Computed properties of BaSrPH (P63mc)

BaSrPH was derived from BaCaPH (P63mc) by replacing Ca by Sr.

Method
Our DFT code relaxed the cell in r2SCAN, with our DFT code's soft PAW datasets, plane waves to 500 eV, Gaussian smearing of 0.02 eV. That geometry also served for the hybrid HSE06 (Quantum ESPRESSO). A copy was also relaxed with PBEsol (our DFT code).

Computing times, on virtual CPUs of a shared AMD EPYC server
Method | k-points | One run
r2SCAN (our DFT code) | 6×6×3 | 29 s on 1 CPU
PBEsol (our DFT code) | 6×6×3 | 21 s on 1 CPU
TASK (VASP) | 6×6×3 | not given
mBJ (VASP) | 6×6×3 | not given
HSE06 (Quantum ESPRESSO) | 4×4×2 | not given
HISS (our DFT code) | 4×4×2 | 48 s on 1 CPU
One run is the wall time to compute the 8-atom cell from scratch, at fixed geometry with those k-points, plus any analysis of its bands, orbitals and charges, which differs between methods.

The HSE06 k-mesh misses a band edge, which was reached by a step of 0.12 eV along the r2SCAN bands. The formation energy's elemental references include orthorhombic P.

Structure
The crystal is hexagonal (P63mc). Its primitive cell in POSCAR format:
BaSrPH
1.0
5.0513 0 0
-2.5257 4.3746 0
0 0 10.4713
H P Sr Ba
2 2 2 2
Direct
0 0 0.4714
0 0 0.9714
0.3333 0.6667 0.6815
0.6667 0.3333 0.1815
0 0 0.2311
0 0 0.7311
0.3333 0.6667 0.9988
0.6667 0.3333 0.4988

Properties
Band gap (eV): r2SCAN gives 2.08, HSE06 gives 2.51, PBEsol gives 1.69
Formation energy (eV/atom): r2SCAN gives −1.008, PBEsol gives −0.850
Volume per atom (Å³): r2SCAN gives 28.92, PBEsol gives 27.60
Mean static permittivity: r2SCAN gives 13.0, PBEsol gives 13.8
Bulk modulus (GPa): PBEsol gives 34
Harmonic-mean electron mass (m_e): r2SCAN gives 1.447, PBEsol gives 1.595

In r2SCAN the gap is indirect; the valence edge is mainly P p; the conduction edge is mainly Ba d and Sr d. r2SCAN+D4 in our DFT code has no result, as its dispersion term jumps near this geometry.

Stability
At 0 K, r2SCAN finds no imaginary vibration at the zone centre.